Computed properties of Cs2InCrI2Cl4 (I4/mmm)

Cs2InCrI2Cl4 was built from Cs2InCrBr6 (Fm-3m) by replacing Br by Cl, then replacing 33.3% of the Cl by I in an ordered pattern.

Method
The geometry is from HSE06 (420 eV cutoff) under symmetry constraints. Values from r2SCAN and the machine-learned potential MACE-MPA-0 follow a separate relaxation.

Computing times, on virtual CPUs of a shared AMD EPYC server
Method | k-points | One run
HSE06 | 4×4×4 | 94 s on 6 CPUs
r2SCAN | 4×4×4 | 1.7 min on 1 CPU
HISS | 2×2×2 | 2.4 min on 1 CPU
MACE-MPA-0 | n/a | 1.3 s on 1 CPU
PBEsol+DMFT (w2dynamics) | 6×6×6 | not given
One run is the wall time to compute the 10-atom cell from scratch, at fixed geometry with those k-points, plus any analysis of its bands, orbitals and charges, which differs between methods. DMFT's k-points and times are for primitive cells, which can have fewer atoms, and one run covers its bands and all the iterations of its loop.

A machine-learned potential finds that this structure, once disturbed, distorts and gains at least 9 meV per atom. Spin-orbit coupling is left out of the properties listed below, though the crystal holds I. The formation energy's elemental references include the I2 molecule. Bulk Cs2InCrI2Cl4 was computed with parallel spins. At its relaxed geometry under PBEsol, the lower of two antiparallel starts ends within 15 meV per magnetic atom, so the true order is left open.

Structure
The crystal is tetragonal (I4/mmm). Its primitive cell in fractional coordinates:
a, b, c = 8.149, 8.149, 7.755 Å; α, β, γ = 61.59°, 61.59°, 56.82°
Cr 0.5 0.5 0.5
Cl 0.7157 0.2843 0.2843
Cl 0.2843 0.7157 0.7157
Cl 0.2843 0.7157 0.2843
Cl 0.7157 0.2843 0.7157
I 0.2696 0.2696 0.7304
I 0.7304 0.7304 0.2696
In 0 0 0
Cs 0.25 0.25 0.25
Cs 0.75 0.75 0.75

Properties
Property | Method and value
Band gap (eV) | HSE06 gives 1.49, r2SCAN gives 0.82
Formation energy (eV/atom) | HSE06 gives −1.457, r2SCAN gives −1.572, MACE-MPA-0 gives −1.373
Spin moment per atom (μB) | HSE06 gives 0.30, r2SCAN gives 0.30
Volume per atom (Å³) | HSE06 gives 36.25, r2SCAN gives 35.11, MACE-MPA-0 gives 37.30

Dynamical mean-field theory (PBEsol+DMFT in w2dynamics; U = 5.7 eV and J = 0.7 eV on Cr d; a static U of 4 eV on Cl p and 3 eV on I p) describes the paramagnet at 600 K. Such results depend on U and J, and a gap is typically 0.6 eV off. The paramagnet is an insulator, whose states are 33% Cr d just below the gap and 51% just above. It has a gap of about 1.0 eV and unscreened d moments of up to 3.3 μB.

Stability
At 0 K, PBEsol in a DFT program finds it unstable, with imaginary vibration at the zone centre (down to 26i cm⁻¹).